Trigonal AgCuTi2 from first principles

AgCuTi2 was modelled from AgCuAl2 (P3m1; itself made from Ag by substitution) by replacing Al by Ti.

Structure relaxed by r2SCAN in a DFT program. Relaxed separately: PBEsol.

Computing times, on virtual CPUs of a shared Intel Xeon (Granite Rapids) server
Method | k-points | One run
r2SCAN | 15×15×5 | 2.8 min on 1 CPU
PBEsol | 15×15×5 | 50 s on 1 CPU
r2SCAN+SOC | 15×15×5 | 12 min on 1 CPU
One run is the wall time to compute the 4-atom cell from scratch, at fixed geometry with those k-points, plus any analysis of its bands, orbitals and charges, which differs between methods.

The plasma energy is the unscreened one, from the bands' slopes on the Fermi surface, which was sampled on a fine grid of its own, and not on the k-mesh. It is not the plasmon's energy, which is shifted by transitions between bands. Among metals that have been measured, Drude fits to optical data mostly come within 10% of such values for simple and noble metals. They are up to about 40% lower for transition metals and their compounds, and lower still for strongly correlated ones. The mean over directions is a root mean square. The product ρλ of resistivity and mean free path follows from the Fermi surface alone, which was sampled on a fine grid of its own, and not on the k-mesh. It assumes one mean free path λ for all electrons, and gives neither ρ nor λ by itself. The smaller it is, the less resistivity a thin film's or wire's surfaces add. As a guide to real films it is rough: among metals that have been measured, fits to resistivity against thickness match it for some, and are larger for most, at times tenfold. The mean over directions is a harmonic one.

data_AgCuTi2
_symmetry_space_group_name_H-M 'P3m1'
_symmetry_Int_Tables_number 156
_cell_length_a 2.915
_cell_length_b 2.915
_cell_length_c 8.728
_cell_angle_alpha 90
_cell_angle_beta 90
_cell_angle_gamma 120
loop_
_atom_site_label
_atom_site_fract_x
_atom_site_fract_y
_atom_site_fract_z
Ti1 0 0 0.509
Ti2 0.6667 0.3333 0.7585
Cu1 0 0 0.9939
Ag1 0.3333 0.6667 0.2387

Formation energy (eV/atom): r2SCAN gives 0.097, PBEsol gives 0.075
Volume per atom (Å³): r2SCAN gives 16.05, PBEsol gives 15.53
Drude plasma energy (mean over directions), in eV: r2SCAN gives 2.01, PBEsol gives 2.43
Resistivity times mean free path, ρλ (mean over directions), in 10⁻¹⁶ Ω m²: r2SCAN gives 26.1, PBEsol gives 19.2

It has no band gap in r2SCAN, and the states at the Fermi level are mainly Ti d.

At 0 K, the machine-learned potential SevenNet-0 finds no imaginary vibration in a supercell of 64 atoms. In r2SCAN it is unstable against its elements.